Tetragonal Sc4ZrO4 from first principles

Sc4ZrO4 was modelled from Sc4ZrN4 (I4/m) by replacing N by O.

How was it computed?
Our DFT code relaxed the cell in r2SCAN, with our DFT code's soft PAW datasets, plane waves to 500 eV, Gaussian smearing of 0.1 eV. A copy was also relaxed with PBEsol (our DFT code).

Computing times, on virtual CPUs of a shared AMD EPYC server
Method | k-points | One run
r2SCAN (our DFT code) | 8×8×8 | 49 s on 1 CPU
PBEsol (our DFT code) | 8×8×8 | 30 s on 1 CPU
OFR2 (VASP) | 8×8×8 | not given
LAK (VASP) | 8×8×8 | not given
HSE06 (our DFT code) | 8×8×8 | 70 s on 8 CPUs
One run is the wall time to compute the 9-atom cell from scratch, at fixed geometry with those k-points, plus any analysis of its bands, orbitals and charges, which differs between methods.

The resistivity is only the part that phonons cause in a perfect, ordered crystal, by the Boltzmann equation with harmonic phonons and no thermal expansion. In tests, half of 74 compounds measured 1.1 to 2 times r2SCAN's value, or 1.2 to 2.1 times PBEsol's, in part from their defects. A quarter measured more, carbides often several times as much, and a few about a third less than was computed. Oxides are less sure: in IrO₂, both functionals give only about a quarter of a clean crystal's value. With a mean free path under about 3 nm a real metal's resistivity begins to saturate. That is left out, and may be why PBEsol puts titanium's and vanadium's about 25% high. Vanadium's is 60% high in r2SCAN, which makes its coupling too strong. The mean over directions is the inverse of the mean conductivity, and is near a polycrystal's value.

Where are the atoms?
Tetragonal, I4/m (No. 87), with a = 7.156 Å, c = 4.383 Å
O 8h (0.311, 0.100, 0)
Sc 8h (0.198, 0.395, 0)
Zr 2a (0, 0, 0)

What is known of its stability?
At 0 K, r2SCAN finds no imaginary vibration in a supercell of 576 atoms.

What does the calculation predict?
Method | Formation energy (eV/atom) | Volume per atom (Å³) | Resistivity from phonons at 300 K (mean over directions), in μΩ cm | Bulk modulus (GPa)
r2SCAN | −2.759 | 12.47 | 53.9 | n/a
PBEsol | −2.687 | 12.17 | 34.7 | 173

It has no band gap in r2SCAN, and the states at the Fermi level are mainly Sc d and Zr d. It has none in HSE06 either.